Relaxed structures: Cd2SeTe

One point defect at a time was put into Cd2SeTe: Se vacancy; Te-on-Se antisite; Cd-on-Te antisite. The perfect cell has 32 atoms. Its lattice was held, and the atoms relaxed.

A neutral Se vacancy in Cd2SeTe (P-4m2), 32-atom cell, relaxed in PBEsol (VASP):
31
Lattice="8.9126 0 6.2728 0 8.9126 6.2728 -8.9126 0 6.2728" pbc="T T T"
Te -4.438 0.012 3.164
Cd -2.191 4.464 4.852
Cd -6.477 0.485 5.085
Se 2.159 2.227 6.245
Se -2.282 2.227 6.297
Se -2.217 6.705 6.303
Cd -4.954 2.227 7.121
Cd 4.36 2.227 7.72
Cd 0.092 6.601 7.694
Cd -0.07 2.227 7.799
Cd 8.266 2.227 8.089
Te -4.443 0.181 9.225
Te -4.443 4.272 9.225
Te 4.475 4.441 9.437
Te 0.046 8.838 9.416
Te 0.198 0.034 9.535
Te 0.198 4.419 9.535
Cd -2.205 4.502 10.967
Cd 6.708 8.864 10.967
Cd -6.554 4.482 11.054
Cd -2.191 8.902 11.125
Cd 2.359 8.884 11.054
Cd 2.436 3.968 11.358
Se -2.363 2.227 12.436
Se 2.279 6.566 12.457
Se -6.634 6.8 12.457
Se -2.217 6.661 12.576
Cd -4.498 6.711 14.049
Cd 4.415 6.655 14.049
Cd 0.092 6.764 13.966
Te 0.046 4.528 15.689

A neutral Te-on-Se antisite in Cd2SeTe (P-4m2), 32-atom cell, relaxed in PBEsol (VASP):
{"group": "I-42m", "cell": {"a": 12.604, "c": 12.546}, "sites": [["Cd", "8i", 0.1237, 0.1237, 0.6171], ["Cd", "8i", 0.1315, 0.1315, 0.1219], ["Cd", "16j", 0.1242, 0.3748, 0.8847], ["Se", "2b", 0, 0, 0.5], ["Se", "4c", 0, 0.5, 0], ["Se", "8i", 0.2477, 0.2477, 0.4997], ["Te", "2a", 0, 0, 0], ["Te", "16j", 0.0003, 0.2519, 0.7484]]}

A neutral Cd-on-Te antisite in Cd2SeTe (P-4m2), 32-atom cell, relaxed in PBEsol (VASP):
{"group": "I-42m", "cell": {"a": 12.604, "c": 12.546}, "sites": [["Cd", "2b", 0, 0, 0.5], ["Cd", "8i", 0.093, 0.093, 0.6761], ["Cd", "8i", 0.1398, 0.1398, 0.1134], ["Cd", "16j", 0.1193, 0.3637, 0.3707], ["Se", "16j", 0.0029, 0.2542, 0.2307], ["Te", "2a", 0, 0, 0], ["Te", "4c", 0, 0.5, 0], ["Te", "8i", 0.2195, 0.2195, 0.5086]]}
